Relaxed structures: In2PBr

Films of In2PBr with (100) faces were cut to different thicknesses. Each has the bulk's composition, and bare surfaces. Indices refer to the conventional cell of the ordered crystal (Pmn21). The in-plane lattice was held at the bulk's, and all atoms relaxed.

The (100) surface of In2PBr (Pmn21), 4.1 Å film, relaxed in PBEsol (VASP):
8
Lattice="4.5638 0 0 0 11.2792 0 0 0 15.0682" pbc="T T F"
P 3.423 9.009 5.933
Br 3.423 2.269 6.052
In 1.141 9.903 6.862
In 3.423 7.017 7.446
In 1.141 1.377 7.622
In 3.423 4.263 8.206
Br 1.141 7.909 9.016
P 1.141 3.37 9.135

The (100) surface of In2PBr (Pmn21), 6.2 Å film, relaxed in PBEsol (VASP):
12
Lattice="4.5638 0 0 0 11.2792 0 0 0 17.1364" pbc="T T F"
In 2.911 7.423 5.846
P 0.628 8.768 5.944
Br 2.909 1.844 6.528
In 2.894 4.567 6.901
In 0.632 1.396 8.568
P 0.624 4.061 8.568
Br 2.911 7.552 8.568
In 0.63 9.464 8.568
In 2.894 4.567 10.235
Br 2.909 1.844 10.608
P 0.628 8.768 11.192
In 2.911 7.423 11.29

The (100) surface of In2PBr (Pmn21), 8.3 Å film, relaxed in PBEsol (VASP):
16
Lattice="4.5638 0 0 0 11.2792 0 0 0 19.2045" pbc="T T F"
Br 2.283 2.28 5.951
P 2.282 9.515 6.578
In 2.282 7.086 6.762
In 4.563 1.373 7.721
In 2.282 4.439 7.667
In 0 9.823 7.903
P 0 3.77 8.701
Br 2.282 1.192 9.624
Br 2.282 6.831 9.581
P 0 9.41 10.504
In 0 4.183 11.301
In 0.001 7.012 11.484
In 2.282 10.078 11.538
In 2.282 1.446 12.443
P 2.282 3.876 12.627
Br 2.28 7.919 13.253
